Relaxed structures: MoP

One point defect at a time was put into MoP: Mo vacancy; P interstitial. The perfect cell has 36 atoms. Its lattice was held, and the atoms relaxed.

A neutral P interstitial in MoP (P3m1), 36-atom cell, relaxed in PBEsol (VASP):
{"group": "R3m", "cell": {"a": 9.627, "c": 19.035}, "sites": [["Mo", "9b", 0.0724, 0.5362, 0.3897], ["Mo", "9b", 0.1068, 0.5534, 0.5542], ["Mo", "9b", 0.1095, 0.2189, 0.0564], ["Mo", "9b", 0.1101, 0.2203, 0.5572], ["Mo", "9b", 0.1106, 0.5553, 0.8918], ["Mo", "9b", 0.1109, 0.2218, 0.3903], ["P", "3a", 0, 0, 0.7251], ["P", "9b", 0.2092, 0.1046, 0.1442], ["P", "9b", 0.2121, 0.1061, 0.9672], ["P", "9b", 0.2188, 0.4376, 0.4725], ["P", "9b", 0.2206, 0.4412, 0.3082], ["P", "9b", 0.2211, 0.4422, 0.9741], ["P", "9b", 0.2215, 0.4429, 0.1405]]}
